Relaxed structures: RuSi

In RuSi, one Ru atom in 32 was replaced by Fe, Ni or Cu. All runs used one cell of 64 atoms, in which the atoms and the lattice relaxed.

Fe substituting for Ru in RuSi (P213), 1 in 32, relaxed in PBE:
{"group": "R3", "cell": {"a": 13.37, "c": 16.383}, "sites": [["Fe", "3a", 0, 0, 0.1853], ["Ru", "3a", 0, 0, 0.6851], ["Ru", "9b", 0, 0.4998, 0.1853], ["Ru", "9b", 0.0001, 0.5008, 0.6852], ["Ru", "9b", 0.0427, 0.3355, 0.2716], ["Ru", "9b", 0.0432, 0.8388, 0.2713], ["Ru", "9b", 0.0434, 0.3369, 0.7715], ["Ru", "9b", 0.0434, 0.8361, 0.7716], ["Ru", "9b", 0.1262, 0.1233, 0.4381], ["Ru", "9b", 0.1267, 0.1233, 0.9383], ["Ru", "9b", 0.1631, 0.7068, 0.2715], ["Ru", "9b", 0.1657, 0.7068, 0.7726], ["Si", "3a", 0, 0, 0.3283], ["Si", "3a", 0, 0, 0.8311], ["Si", "9b", 0.0003, 0.5002, 0.8311], ["Si", "9b", 0.0241, 0.6369, 0.5563], ["Si", "9b", 0.0248, 0.1374, 0.5563], ["Si", "9b", 0.0251, 0.6368, 0.056], ["Si", "9b", 0.0252, 0.1364, 0.0569], ["Si", "9b", 0.0285, 0.2202, 0.3898], ["Si", "9b", 0.03, 0.2215, 0.8897], ["Si", "9b", 0.1672, 0.8327, 0.6647], ["Si", "9b", 0.1899, 0.0501, 0.2227], ["Si", "9b", 0.1913, 0.4704, 0.3896]]}

Ni substituting for Ru in RuSi (P213), 1 in 32, relaxed in PBE:
{"group": "R3", "cell": {"a": 13.365, "c": 16.406}, "sites": [["Ni", "3a", 0, 0, 0.1783], ["Ru", "3a", 0, 0, 0.6847], ["Ru", "9b", 0.0003, 0.4997, 0.1858], ["Ru", "9b", 0.0422, 0.8362, 0.772], ["Ru", "9b", 0.0423, 0.3343, 0.2712], ["Ru", "9b", 0.0433, 0.3367, 0.7712], ["Ru", "9b", 0.0436, 0.8406, 0.274], ["Ru", "9b", 0.1261, 0.1229, 0.4389], ["Ru", "9b", 0.1267, 0.1236, 0.9378], ["Ru", "9b", 0.1628, 0.7065, 0.2713], ["Ru", "9b", 0.1648, 0.7068, 0.7715], ["Ru", "9b", 0.1659, 0.8324, 0.019], ["Si", "3a", 0, 0, 0.3269], ["Si", "3a", 0, 0, 0.8305], ["Si", "9b", 0.002, 0.5023, 0.8315], ["Si", "9b", 0.0226, 0.6364, 0.5562], ["Si", "9b", 0.0243, 0.1368, 0.5567], ["Si", "9b", 0.0246, 0.6367, 0.0566], ["Si", "9b", 0.0247, 0.1364, 0.0559], ["Si", "9b", 0.0286, 0.2198, 0.3902], ["Si", "9b", 0.0302, 0.2214, 0.8894], ["Si", "9b", 0.1662, 0.8326, 0.6647], ["Si", "9b", 0.1904, 0.0514, 0.2233], ["Si", "9b", 0.191, 0.4707, 0.3893]]}

Cu substituting for Ru in RuSi (P213), 1 in 32, relaxed in PBE:
{"group": "R3", "cell": {"a": 13.366, "c": 16.433}, "sites": [["Cu", "3a", 0, 0, 0.1733], ["Ru", "3a", 0, 0, 0.6851], ["Ru", "9b", 0.0004, 0.4999, 0.186], ["Ru", "9b", 0.0422, 0.3349, 0.2717], ["Ru", "9b", 0.0422, 0.8362, 0.772], ["Ru", "9b", 0.0433, 0.337, 0.7713], ["Ru", "9b", 0.0443, 0.8421, 0.2743], ["Ru", "9b", 0.1264, 0.1232, 0.4395], ["Ru", "9b", 0.1271, 0.1241, 0.9375], ["Ru", "9b", 0.163, 0.7067, 0.2717], ["Ru", "9b", 0.166, 0.8319, 0.0191], ["Ru", "9b", 0.166, 0.7066, 0.7713], ["Si", "3a", 0, 0, 0.3276], ["Si", "3a", 0, 0, 0.8306], ["Si", "9b", 0.0025, 0.5025, 0.8319], ["Si", "9b", 0.0216, 0.6363, 0.5558], ["Si", "9b", 0.0244, 0.1369, 0.5568], ["Si", "9b", 0.0245, 0.6363, 0.0565], ["Si", "9b", 0.0246, 0.1383, 0.0537], ["Si", "9b", 0.0287, 0.2196, 0.3905], ["Si", "9b", 0.0298, 0.2212, 0.889], ["Si", "9b", 0.1658, 0.8321, 0.665], ["Si", "9b", 0.1909, 0.4706, 0.3895], ["Si", "9b", 0.193, 0.0531, 0.225]]}
